Relaxed structures: GdAl3C3

One point defect at a time was put into GdAl3C3: C vacancy (5-fold site); C vacancy (3-fold site); C-on-Al antisite (4-fold site). The perfect cell has 42 atoms. Its lattice was held, and the atoms relaxed.

GdAl3C3 (P63/mmc), spin-polarized, relaxed in PBEsol:
{"group": "P6_3/mmc", "cell": {"a": 3.425, "c": 17.278}, "sites": [["Al", "2c", "1/3", "2/3", 0.25], ["Al", "4f", "1/3", "2/3", 0.6339], ["C", "2d", "1/3", "2/3", 0.75], ["C", "4f", "1/3", "2/3", 0.0936], ["Gd", "2a", 0, 0, 0]]}

GdAl3C3 (P63/mmc), spin-polarized, relaxed in r2SCAN:
{"group": "P6_3/mmc", "cell": {"a": 3.434, "c": 17.385}, "sites": [["Al", "2d", "1/3", "2/3", 0.75], ["Al", "4f", "1/3", "2/3", 0.135], ["C", "2c", "1/3", "2/3", 0.25], ["C", "4f", "1/3", "2/3", 0.5949], ["Gd", "2a", 0, 0, 0]]}

A neutral C vacancy (5-fold site) in GdAl3C3 (P63/mmc), 42-atom cell, spin-polarized, relaxed in PBEsol:
{"group": "P-62m", "cell": {"a": 5.932, "c": 17.278}, "sites": [["Al", "1a", 0, 0, 0], ["Al", "2c", "1/3", "2/3", 0], ["Al", "2e", 0, 0, 0.3812], ["Al", "3g", 0, 0.3373, 0.5], ["Al", "4h", "1/3", "2/3", 0.3848], ["Al", "6i", 0, 0.3332, 0.1167], ["C", "2d", "1/3", "2/3", 0.5], ["C", "2e", 0, 0, 0.1571], ["C", "3f", 0, 0.3332, 0], ["C", "4h", "1/3", "2/3", 0.1568], ["C", "6i", 0, 0.3304, 0.3522], ["Gd", "6i", 0, 0.6658, 0.2497]]}

A neutral C vacancy (5-fold site) in GdAl3C3 (P63/mmc), 42-atom cell, spin-polarized, relaxed in r2SCAN:
{"group": "P-62m", "cell": {"a": 5.947, "c": 17.385}, "sites": [["Al", "1b", 0, 0, 0.5], ["Al", "2d", "1/3", "2/3", 0.5], ["Al", "2e", 0, 0, 0.1176], ["Al", "3f", 0, 0.6595, 0], ["Al", "4h", "1/3", "2/3", 0.1141], ["Al", "6i", 0, 0.6668, 0.3844], ["C", "2c", "1/3", "2/3", 0], ["C", "2e", 0, 0, 0.3443], ["C", "3g", 0, 0.6668, 0.5], ["C", "4h", "1/3", "2/3", 0.3448], ["C", "6i", 0, 0.6698, 0.1459], ["Gd", "6i", 0, 0.3342, 0.2505]]}

A neutral C vacancy (3-fold site) in GdAl3C3 (P63/mmc), 42-atom cell, spin-polarized, relaxed in PBEsol:
{"group": "P31m", "cell": {"a": 5.932, "c": 17.278}, "sites": [["Al", "1a", 0, 0, 0.2563], ["Al", "1a", 0, 0, 0.6325], ["Al", "1a", 0, 0, 0.8642], ["Al", "2b", "1/3", "2/3", 0.266], ["Al", "2b", "1/3", "2/3", 0.6324], ["Al", "2b", "1/3", "2/3", 0.8631], ["Al", "3c", 0, 0.3284, 0.3689], ["Al", "3c", 0, 0.3332, 0.7437], ["Al", "3c", 0, 0.3661, 0.1383], ["C", "1a", 0, 0, 0.4045], ["C", "1a", 0, 0, 0.7488], ["C", "2b", "1/3", "2/3", 0.0909], ["C", "2b", "1/3", "2/3", 0.4002], ["C", "2b", "1/3", "2/3", 0.7483], ["C", "3c", 0, 0.3331, 0.5953], ["C", "3c", 0, 0.3335, 0.2514], ["C", "3c", 0, 0.3345, 0.9059], ["Gd", "3c", 0, 0.6585, 0.9951], ["Gd", "3c", 0, 0.6661, 0.5009]]}

A neutral C vacancy (3-fold site) in GdAl3C3 (P63/mmc), 42-atom cell, spin-polarized, relaxed in r2SCAN:
{"group": "P31m", "cell": {"a": 5.947, "c": 17.385}, "sites": [["Al", "1a", 0, 0, 0.1369], ["Al", "1a", 0, 0, 0.3663], ["Al", "1a", 0, 0, 0.7446], ["Al", "2b", "1/3", "2/3", 0.138], ["Al", "2b", "1/3", "2/3", 0.3665], ["Al", "2b", "1/3", "2/3", 0.7329], ["Al", "3c", 0, 0.629, 0.8604], ["Al", "3c", 0, 0.6668, 0.256], ["Al", "3c", 0, 0.6725, 0.6321], ["C", "1a", 0, 0, 0.2513], ["C", "1a", 0, 0, 0.5969], ["C", "2b", "1/3", "2/3", 0.2518], ["C", "2b", "1/3", "2/3", 0.6017], ["C", "2b", "1/3", "2/3", 0.9075], ["C", "3c", 0, 0.6653, 0.096], ["C", "3c", 0, 0.6663, 0.7485], ["C", "3c", 0, 0.6669, 0.4033], ["Gd", "3c", 0, 0.3338, 0.4988], ["Gd", "3c", 0, 0.3402, 0.0051]]}

A neutral C-on-Al antisite (4-fold site) in GdAl3C3 (P63/mmc), 42-atom cell, spin-polarized, relaxed in PBEsol:
{"group": "P31m", "cell": {"a": 5.932, "c": 17.278}, "sites": [["Al", "1a", 0, 0, 0.238], ["Al", "1a", 0, 0, 0.8617], ["Al", "2b", "1/3", "2/3", 0.2494], ["Al", "2b", "1/3", "2/3", 0.6367], ["Al", "2b", "1/3", "2/3", 0.8639], ["Al", "3c", 0, 0.3291, 0.3671], ["Al", "3c", 0, 0.3317, 0.7428], ["Al", "3c", 0, 0.3385, 0.1331], ["C", "1a", 0, 0, 0.0992], ["C", "1a", 0, 0, 0.4134], ["C", "1a", 0, 0, 0.6349], ["C", "1a", 0, 0, 0.7345], ["C", "2b", "1/3", "2/3", 0.0933], ["C", "2b", "1/3", "2/3", 0.4093], ["C", "2b", "1/3", "2/3", 0.7499], ["C", "3c", 0, 0.2802, 0.6072], ["C", "3c", 0, 0.33, 0.9045], ["C", "3c", 0, 0.333, 0.2508], ["Gd", "3c", 0, 0.6665, 0.9979], ["Gd", "3c", 0, 0.6678, 0.501]]}

A neutral C-on-Al antisite (4-fold site) in GdAl3C3 (P63/mmc), 42-atom cell, spin-polarized, relaxed in r2SCAN:
{"group": "P31m", "cell": {"a": 5.947, "c": 17.385}, "sites": [["Al", "1a", 0, 0, 0.1388], ["Al", "1a", 0, 0, 0.7644], ["Al", "2b", "1/3", "2/3", 0.1372], ["Al", "2b", "1/3", "2/3", 0.3619], ["Al", "2b", "1/3", "2/3", 0.746], ["Al", "3c", 0, 0.6584, 0.8656], ["Al", "3c", 0, 0.6683, 0.2566], ["Al", "3c", 0, 0.6735, 0.6339], ["C", "1a", 0, 0, 0.2653], ["C", "1a", 0, 0, 0.3638], ["C", "1a", 0, 0, 0.5868], ["C", "1a", 0, 0, 0.8986], ["C", "2b", "1/3", "2/3", 0.2502], ["C", "2b", "1/3", "2/3", 0.5943], ["C", "2b", "1/3", "2/3", 0.9072], ["C", "3c", 0, 0.6672, 0.7492], ["C", "3c", 0, 0.6703, 0.0976], ["C", "3c", 0, 0.7138, 0.3925], ["Gd", "3c", 0, 0.3327, 0.4989], ["Gd", "3c", 0, 0.3335, 0.0019]]}
